Relaxed structures: W3MoO12

Hydrostatic pressure was applied to W3MoO12. The atoms and the lattice relaxed at each pressure.

W3MoO12 (I4mm), unstable to distortion according to a learned potential, relaxed in RPBE (SIESTA):
{"group": "I4mm", "cell": {"a": 7.555, "c": 8.434}, "sites": [["Mo", "2a", 0, 0, 0.7099], ["O", "2a", 0, 0, 0.0027], ["O", "2a", 0, 0, 0.5055], ["O", "4b", 0, 0.5, 0.497], ["O", "8d", 0, 0.2497, 0.2506], ["O", "8d", 0, 0.2501, 0.7492], ["W", "2a", 0, 0, 0.2089], ["W", "4b", 0, 0.5, 0.2899]]}

W3MoO12 (I4mm), at 3 GPa, relaxed in RPBE (SIESTA):
{"group": "I4mm", "cell": {"a": 7.555, "c": 8.066}, "sites": [["Mo", "2a", 0, 0, 0.713], ["O", "2a", 0, 0, 0.4976], ["O", "2a", 0, 0, 0.9961], ["O", "4b", 0, 0.5, 0.0043], ["O", "8d", 0, 0.2498, 0.2508], ["O", "8d", 0, 0.2498, 0.7492], ["W", "2a", 0, 0, 0.213], ["W", "4b", 0, 0.5, 0.2858]]}

W3MoO12 (I4mm), at 6 GPa, relaxed in RPBE (SIESTA):
{"group": "I4mm", "cell": {"a": 7.532, "c": 7.943}, "sites": [["Mo", "2a", 0, 0, 0.7139], ["O", "2a", 0, 0, 0.4947], ["O", "2a", 0, 0, 0.9934], ["O", "4b", 0, 0.5, 0.007], ["O", "8d", 0, 0.2497, 0.7492], ["O", "8d", 0, 0.2498, 0.2509], ["W", "2a", 0, 0, 0.214], ["W", "4b", 0, 0.5, 0.2847]]}

W3MoO12 (I4mm), at 12 GPa, relaxed in RPBE (SIESTA):
{"group": "I4mm", "cell": {"a": 7.478, "c": 7.801}, "sites": [["Mo", "2a", 0, 0, 0.7139], ["O", "2a", 0, 0, 0.4908], ["O", "2a", 0, 0, 0.9895], ["O", "4b", 0, 0.5, 0.0108], ["O", "8d", 0, 0.2495, 0.7493], ["O", "8d", 0, 0.2498, 0.251], ["W", "2a", 0, 0, 0.2141], ["W", "4b", 0, 0.5, 0.2844]]}
